MgPd4Zn3 (P4/mmm)

The starting structure is a calculated one from the Alexandria database (agm005949200).

r2SCAN: meta-GGA DFT (our DFT code), gave the structure
PBEsol: plane-wave DFT (our DFT code), relaxed for itself
MACE-MPA-0: machine-learned potential, relaxed for itself
HSE06: hybrid DFT (our DFT code), relaxed for itself

Computing times, on virtual CPUs of a shared AMD EPYC server
Method | k-points | One run
r2SCAN (our DFT code) | 9×9×5 | 32 s on 1 CPU
r2SCAN (VASP) | 9×9×5 | not given
PBEsol (our DFT code) | 9×9×5 | 22 s on 1 CPU
mBEEF (VASP) | 9×9×5 | not given
r2SCAN+SOC (our DFT code) | 9×9×5 | 70 s on 1 CPU
HSE06 (our DFT code) | 9×9×5 | 41 s on 8 CPUs
HSE12 (our DFT code) | 9×9×5 | 45 s on 8 CPUs
MACE-MPA-0 | n/a | under 1 s on 1 CPU
One run is the wall time to compute the 8-atom cell from scratch, at fixed geometry with those k-points, plus any analysis of its bands, orbitals and charges, which differs between methods.

HSE06 tends to make a metal's bands too wide and its moments too large, so a GGA is often nearer to measurement. The density of states is a broadened average over interpolated bands, and can be 20% or more from the value at the Fermi level itself. The k-mesh alone can make changes of about 3% in the density of states, so its trend here is hardly resolved.

Method | Formation energy (eV/atom) | Bulk modulus (GPa) | Density of states within 0.4 eV of E_F (states/eV per atom) | Shear modulus (GPa)
r2SCAN | −0.635 | n/a | 0.25 | n/a
PBEsol | −0.616 | 149 | 0.24 | 61
MACE-MPA-0 | −0.614 | 114 | n/a | 36
HSE06 | −0.771 | 132 | 0.22 | 58

At 0 K, PBEsol finds no imaginary vibration at the zone centre.

The crystal is tetragonal (P4/mmm). Its primitive cell in JSON:
{"lattice_angstrom": [[4.1179, 0.0, 0.0], [0.0, 4.1179, 0.0], [0.0, 0.0, 6.741]], "species": ["Mg", "Zn", "Zn", "Zn", "Pd", "Pd", "Pd", "Pd"], "fractional": [[0.0, 0.0, 0.0], [0.0, 0.0, 0.5], [0.5, 0.5, 0.0], [0.5, 0.5, 0.5], [0.0, 0.5, 0.2572], [0.0, 0.5, 0.7428], [0.5, 0.0, 0.2572], [0.5, 0.0, 0.7428]]}